Crystal record: VCr2Mn (F-43m)

The starting structure is a calculated one from the Open Quantum Materials Database.

Our DFT code relaxed the cell in r2SCAN, with our DFT code's soft PAW datasets, plane waves to 500 eV, Gaussian smearing of 0.1 eV. A copy was also relaxed with PBEsol (our DFT code) and the machine-learned potential SevenNet-l3i5.

Computing times, on virtual CPUs of a shared AMD EPYC server
Method | k-points | One run
r2SCAN (our DFT code) | 11×11×11 | 40 s on 1 CPU
r2SCAN (VASP) | 11×11×11 | not given
PBEsol (our DFT code) | 11×11×11 | 28 s on 1 CPU
rMS-RPBEl (VASP) | 11×11×11 | not given
r2SCAN+rVV10 (our DFT code) | 11×11×11 | 34 s on 1 CPU
SevenNet-l3i5 | n/a | under 1 s on 1 CPU
PBEsol+DMFT (w2dynamics) | 10×10×10 | not given
One run is the wall time to compute the 4-atom cell from scratch, at fixed geometry with those k-points, plus any analysis of its bands, orbitals and charges, which differs between methods. DMFT's k-points and times are for primitive cells, which can have fewer atoms, and one run covers its bands and all the iterations of its loop.

r2SCAN tends to overstate a metal's moments. The formation energy's elemental references include antiferromagnetic fcc Mn. The Fermi velocity is from interpolated bands, which at times puts it 10 to 20% too low. The density of states is a broadened average over interpolated bands, and can be 20% or more from the value at the Fermi level itself. The spins were started parallel, and another order may lie lower.

Formation energy (eV/atom): PBEsol gives −0.122, SevenNet-l3i5 gives −0.188
Volume per atom (Å³): PBEsol gives 11.27, SevenNet-l3i5 gives 11.72
Bulk modulus (GPa): PBEsol gives 268, SevenNet-l3i5 gives 263
Density of states at E_F (states/eV per atom): PBEsol gives 0.62
Shear modulus (GPa): PBEsol gives 127, SevenNet-l3i5 gives 60
Debye temperature from elasticity (K): PBEsol gives 601, SevenNet-l3i5 gives 421
Highest phonon at Γ (cm⁻¹): PBEsol gives 300, SevenNet-l3i5 gives 253
Mean Fermi velocity (10⁵ m/s): PBEsol gives 2.7

The hybrid HSE06 in our DFT code has no result, as its electronic state failed the program's own checks. Dynamical mean-field theory (PBEsol+DMFT in w2dynamics; U = 4.5 eV and J = 0.7 eV on Cr d; U = 6 eV and J = 0.76 eV on Mn d; U = 4.9 eV and J = 0.64 eV on V d) describes the paramagnet at 600 K. Such results depend on U and J. The paramagnet is a Fermi liquid. It has a mass enhancement of 1.4 and no large unscreened d moment.

At 0 K, PBEsol finds no imaginary vibration at the zone centre.

The crystal is cubic (F-43m). Its primitive cell in POSCAR format:
VCr2Mn
1.0
0 2.9722 2.9722
2.9722 0 2.9722
2.9722 2.9722 0
V Cr Mn
1 2 1
Direct
0 0 0
0.5 0.5 0.5
0.75 0.75 0.75
0.25 0.25 0.25